Relaxed structures: Sc5BiTe4

Films of Sc5BiTe4 with (010) faces were cut to different thicknesses. Each has the bulk's composition, and bare surfaces. Indices refer to the conventional cell of the ordered crystal (Immm). The in-plane lattice was held at the bulk's, and all atoms relaxed.

The (010) surface of Sc5BiTe4 (Immm), 5.8 Å film, relaxed in r2SCAN:
20
Lattice="20.8975 0 0 0 4.1771 0 0 0 15.9179" pbc="T T F"
Te 6.239 2.089 6.133
Bi 10.449 2.089 6.083
Te 14.659 2.089 6.133
Te 2.101 2.089 6.211
Te 18.797 2.089 6.211
Sc 8.367 0 6.802
Sc 12.531 0 6.802
Sc 0 0 6.889
Sc 4.22 0 6.889
Sc 16.678 0 6.889
Sc 6.229 2.089 9.029
Sc 10.449 2.089 9.029
Sc 14.668 2.089 9.029
Sc 2.082 2.089 9.116
Sc 18.816 2.089 9.116
Te 8.348 0 9.707
Te 12.55 0 9.707
Bi 0 0 9.834
Te 4.21 0 9.785
Te 16.687 0 9.785

The (010) surface of Sc5BiTe4 (Immm), 5.8 Å film, relaxed in PBEsol:
20
Lattice="20.618 0 0 0 4.1184 0 0 0 15.9179" pbc="T T F"
Te 6.15 2.059 6.143
Bi 10.309 2.059 6.072
Te 14.468 2.059 6.143
Te 2.072 2.059 6.214
Te 18.546 2.059 6.214
Sc 8.248 0 6.821
Sc 12.37 0 6.821
Sc 0 0 6.914
Sc 4.149 0 6.903
Sc 16.469 0 6.903
Sc 6.16 2.059 9.014
Sc 10.309 2.059 9.004
Sc 14.458 2.059 9.014
Sc 2.061 2.059 9.097
Sc 18.557 2.059 9.097
Te 8.237 0 9.704
Te 12.381 0 9.704
Bi 0 0 9.846
Te 4.159 0 9.775
Te 16.459 0 9.775

The (010) surface of Sc5BiTe4 (Immm), 8.8 Å film, relaxed in r2SCAN:
30
Lattice="20.8975 0 0 0 4.1771 0 0 0 18.8358" pbc="T T F"
Bi 10.449 2.089 6.214
Te 2.086 2.089 6.252
Te 6.249 2.089 6.294
Te 14.648 2.089 6.294
Te 18.811 2.089 6.252
Sc 0 0 6.643
Sc 4.159 0 6.692
Sc 8.4 0 6.656
Sc 12.497 0 6.656
Sc 16.738 0 6.692
Bi 0 0 9.418
Te 4.188 0 9.418
Te 8.347 0 9.418
Te 12.551 0 9.418
Te 16.71 0 9.418
Sc 2.132 2.089 9.418
Sc 6.243 2.089 9.418
Sc 10.449 2.089 9.418
Sc 14.654 2.089 9.418
Sc 18.766 2.089 9.418
Sc 4.159 0 12.143
Sc 16.738 0 12.143
Sc 0 0 12.193
Sc 8.4 0 12.18
Sc 12.497 0 12.18
Te 6.249 2.089 12.542
Te 14.648 2.089 12.542
Te 2.086 2.089 12.584
Bi 10.449 2.089 12.621
Te 18.811 2.089 12.584

The (010) surface of Sc5BiTe4 (Immm), 8.8 Å film, relaxed in PBEsol:
30
Lattice="20.618 0 0 0 4.1184 0 0 0 18.8358" pbc="T T F"
Bi 10.309 2.059 6.249
Te 2.059 2.059 6.297
Te 6.161 2.059 6.33
Te 14.457 2.059 6.33
Te 18.559 2.059 6.297
Sc 0 0 6.666
Sc 4.103 0 6.719
Sc 8.263 0 6.686
Sc 12.355 0 6.686
Sc 16.515 0 6.719
Bi 0 0 9.418
Te 4.142 0 9.418
Te 8.243 0 9.418
Te 12.375 0 9.418
Te 16.476 0 9.418
Sc 2.114 2.059 9.418
Sc 6.175 2.059 9.418
Sc 10.309 2.059 9.418
Sc 14.443 2.059 9.418
Sc 18.504 2.059 9.418
Sc 4.103 0 12.116
Sc 8.263 0 12.15
Sc 12.355 0 12.15
Sc 16.515 0 12.116
Sc 0 0 12.17
Te 2.059 2.059 12.539
Te 6.161 2.059 12.506
Te 14.457 2.059 12.506
Te 18.559 2.059 12.539
Bi 10.309 2.059 12.587

The (010) surface of Sc5BiTe4 (Immm), 11.7 Å film, relaxed in r2SCAN:
40
Lattice="20.8975 0 0 0 4.1771 0 0 0 21.7537" pbc="T T F"
Te 6.244 2.089 6.033
Te 14.654 2.089 6.033
Te 2.095 2.089 6.135
Bi 10.449 2.089 6.101
Te 18.803 2.089 6.135
Sc 4.221 0 6.742
Sc 8.352 0 6.689
Sc 12.546 0 6.689
Sc 16.676 0 6.742
Sc 0 0 6.752
Sc 6.217 2.089 8.967
Sc 14.681 2.089 8.967
Sc 2.121 2.089 9.082
Sc 10.449 2.089 9.111
Sc 18.777 2.089 9.082
Te 8.317 0 9.537
Te 12.581 0 9.537
Bi 0 0 9.605
Te 4.198 0 9.592
Te 16.699 0 9.592
Bi 10.449 2.089 12.148
Te 2.132 2.089 12.217
Te 6.25 2.089 12.162
Te 14.647 2.089 12.162
Te 18.766 2.089 12.217
Sc 0 0 12.643
Sc 8.328 0 12.672
Sc 12.569 0 12.672
Sc 4.232 0 12.786
Sc 16.666 0 12.786
Sc 6.228 2.089 15.011
Sc 10.449 2.089 15.002
Sc 14.67 2.089 15.011
Sc 2.097 2.089 15.064
Sc 18.801 2.089 15.064
Te 8.354 0 15.619
Te 12.544 0 15.619
Bi 0 0 15.652
Te 4.205 0 15.721
Te 16.692 0 15.721

The (010) surface of Sc5BiTe4 (Immm), 11.7 Å film, relaxed in PBEsol:
40
Lattice="20.618 0 0 0 4.1184 0 0 0 21.7537" pbc="T T F"
Te 6.15 2.059 6.106
Bi 10.309 2.059 6.119
Te 14.468 2.059 6.106
Te 2.065 2.059 6.17
Te 18.553 2.059 6.17
Sc 0 0 6.819
Sc 4.141 0 6.82
Sc 8.233 0 6.771
Sc 12.385 0 6.771
Sc 16.477 0 6.82
Sc 6.15 2.059 9.012
Sc 14.468 2.059 9.012
Sc 2.099 2.059 9.088
Sc 10.309 2.059 9.094
Sc 18.519 2.059 9.088
Te 4.146 0 9.649
Te 8.214 0 9.601
Te 12.404 0 9.601
Te 16.472 0 9.649
Bi 0 0 9.661
Te 6.163 2.059 12.104
Bi 10.309 2.059 12.093
Te 14.455 2.059 12.104
Te 2.095 2.059 12.153
Te 18.523 2.059 12.153
Sc 0 0 12.66
Sc 4.159 0 12.741
Sc 8.21 0 12.666
Sc 12.408 0 12.666
Sc 16.459 0 12.741
Sc 6.168 2.059 14.934
Sc 10.309 2.059 14.934
Sc 14.45 2.059 14.934
Sc 2.076 2.059 14.982
Sc 18.542 2.059 14.982
Bi 0 0 15.635
Te 4.159 0 15.648
Te 8.244 0 15.584
Te 12.374 0 15.584
Te 16.459 0 15.648
